Relaxed structures: Rb2NiO2

In Rb2NiO2, a fraction x of the Rb atoms was replaced by K. Every composition used one cell of 10 atoms with 4 of these sites, and the atoms and the lattice relaxed.

Rb2NiO2 (I4/mmm), spin-polarized, relaxed in PBE:
{"group": "I4/mmm", "cell": {"a": 4.247, "c": 13.158}, "sites": [["Ni", "2a", 0, 0, 0], ["O", "4e", 0, 0, 0.1292], ["Rb", "4e", 0, 0, 0.3499]]}

K2NiO2 (I4/mmm), spin-polarized, relaxed in PBE:
{"group": "I4/mmm", "cell": {"a": 4.017, "c": 12.805}, "sites": [["K", "4e", 0, 0, 0.3473], ["Ni", "2a", 0, 0, 0], ["O", "4e", 0, 0, 0.1328]]}
